Ba3MnTaO7 (Aea2)

The starting structure is that of Sr3CoTaO7 (C2), with Co replaced by Mn, and Sr replaced by Ba.

Method
VASP relaxed the atoms and the lattice in PBE+U, with PBE PAW potentials (O, Mn_pv, Ba_sv_GW, Ta_pv), a 520 eV cutoff, Gaussian smearing of 0.05 eV, U = 3.9 eV on Mn d and 4×4×4 k-points along the computed cell's own vectors. r2SCAN was run once at that geometry, with no U, from the same starting spins. The spins are collinear and spin–orbit coupling is left out, so no moment has an orbital part. An atom's moment is the part within a sphere round it, so the atoms' moments needn't add up to the cell's. In a test, such moments on V to Ni lay typically 0.2 to 0.4 μB from measured ordered moments. In a test, a search of spin orders like the one below ended with antiparallel spins for three in four known antiferromagnets, and with parallel ones for seven in eight ferromagnets.

Computing times, on virtual CPUs of a shared server
Method | k-points | Work | Runs | Total CPU time
PBE+U (VASP) | 4×4×4 | 1 cell of 24 atoms, relaxed | 7 | 7.2 h
r2SCAN (VASP) | 4×4×4 | 1 cell of 24 atoms, fixed geometry | 1 | 1.8 h
A total includes any relaxation, mostly from another method's geometry, and further runs for band edges, spin states, other properties or references, whose cells and meshes can differ.

The PBE+U formation energy is against the pure elements, each relaxed by the same method but with no U on Mn. It includes the fitted corrections of Wang et al. (2021) that the Materials Project uses: −0.687 eV for each O and −1.668 eV for each Mn. In a test on known compounds, such values lay typically 0.05 eV per atom from measured enthalpies, and over 0.18 in one case of ten. It doesn't show whether the crystal is stable against other compounds.

Results
Net spin moment of the 24-atom cell: PBE+U gives 8.00 μB, r2SCAN gives 8.00 μB
Formation energy: PBE+U gives −3.076 eV/atom
Volume: PBE+U gives 15.36 Å³ per atom

In PBE+U the state given has parallel spins, and a gap at the computed k-points. Its spins started with sizes of 5 μB on Mn. The crystal was first relaxed from a start with parallel spins, and one other pattern of signs was then tried at that geometry. The first state is the one given. The other had antiparallel spins that cancel, and lay 112 meV per atom of Mn above it. An order that wasn't tried may lie lower. The relaxation kept the symmetry of the atoms and their starting spins. Any distortions of under 0.02 Å were then averaged out. The crystal started in the space group C2 and ended in Aea2.

Structure
The crystal is orthorhombic (Aea2). Its 24-atom cell in extended XYZ format, in Å:
24
Lattice="5.7413 0 0.0026 -0.0026 0 5.7411 2.8706 -11.1805 0.0013" pbc="T T T"
O 2.871 -6.819 0.001
O 5.74 -6.819 2.873
O 2.869 -4.169 2.872
O 5.741 -4.169 0.003
O 2.869 -0.204 2.872
O 5.741 -0.204 0.003
O 7.234 -9.052 4.368
O 4.246 -9.052 1.378
O 4.364 -9.052 4.249
O 7.116 -9.052 1.498
O 4.303 -2.196 4.308
O 1.435 -2.196 1.436
O 1.433 -2.196 4.307
O 4.306 -2.196 1.437
Mn 2.871 -8.915 0.001
Mn 5.74 -8.915 2.873
Ba 2.869 -10.905 2.872
Ba 5.741 -10.905 0.003
Ba 2.871 -4.292 0.001
Ba 5.74 -4.292 2.873
Ba 2.869 -7.16 2.872
Ba 5.741 -7.16 0.003
Ta 2.869 -2.135 2.872
Ta 5.741 -2.135 0.003

Spin moments in μB, in the same order of atoms:
PBE+U: −0.02 −0.02 0.00 0.00 0.00 0.00 −0.03 −0.03 −0.03 −0.03 0.00 0.00 0.00 0.00 3.94 3.94 0.00 0.00 0.00 0.00 0.00 0.00 0.00 0.00
r2SCAN: 0.02 0.02 0.00 0.00 0.00 0.00 0.02 0.02 0.02 0.02 0.00 0.00 0.00 0.00 3.78 3.78 0.00 0.00 0.00 0.00 0.00 0.00 0.00 0.00